Cubic BaCaSn2O6 from first principles

BaCaSn2O6 was derived from BaSrTi2O6 (I-42m; itself made from SrTiO3 by substitution) by replacing Sr by Ca, then replacing Ti by Sn.

How was it computed?
We optimised the atoms and lattice with plane-wave PBE in ABINIT, keeping the symmetry. For comparison we relaxed it with the machine-learned potential SevenNet-0 and LDA (VASP).

Computing times, on virtual CPUs of a shared server
Method | k-points | One run
PBE (ABINIT) | 6×6×6 | 1.8 min on 12 CPUs
LDA (VASP) | 6×6×6 | not given
SevenNet-0 | n/a | under 1 s on 1 CPU
One run is the wall time to compute the 10-atom cell from scratch, at fixed geometry with those k-points, plus any analysis of its bands, orbitals and charges, which differs between methods.

A machine-learned potential finds that this structure, once disturbed, distorts and gains at least 59 meV per atom.

Where are the atoms?
The crystal is cubic (Fm-3m). Its primitive cell in POSCAR format:
BaCaSn2O6
1.0
-2.9119 -5.0436 -0.0001
2.9119 -1.6813 4.7551
-2.9119 5.0436 0.0001
O Sn Ca Ba
6 2 1 1
Direct
0.5 0.5 0.5
0 0.5 0
0.5 0 0
0 0 0.5
0.5 0 0.5
0 0.5 0.5
0.75 0.25 0.5
0.25 0.75 0.5
0 0 0
0.5 0.5 0

Sn has 6 O at 2.06 Å.

What does the calculation predict?
Property | Method and value
Band gap (eV) | PBE gives 0.83, LDA gives 1.47
Formation energy (eV/atom) | PBE gives −2.061, SevenNet-0 gives −2.160, LDA gives −2.525
Volume per atom (Å³) | PBE gives 13.97, SevenNet-0 gives 14.10, LDA gives 13.25
Bulk modulus (GPa) | SevenNet-0 gives 140
Harmonic-mean electron mass (m_e) | LDA gives 0.207

In PBE the gap is direct; the valence edge is mainly O p; the conduction edge is mainly Sn s and O s. In GPAW, PBE gives a band gap of 0.97 eV. Local-orbital PBE in the program CP2K disagrees on the band gap, giving 0.34 eV.

What is known of its stability?
At 0 K, SevenNet-0 finds it unstable, with imaginary vibration at the zone centre (down to 185i cm⁻¹).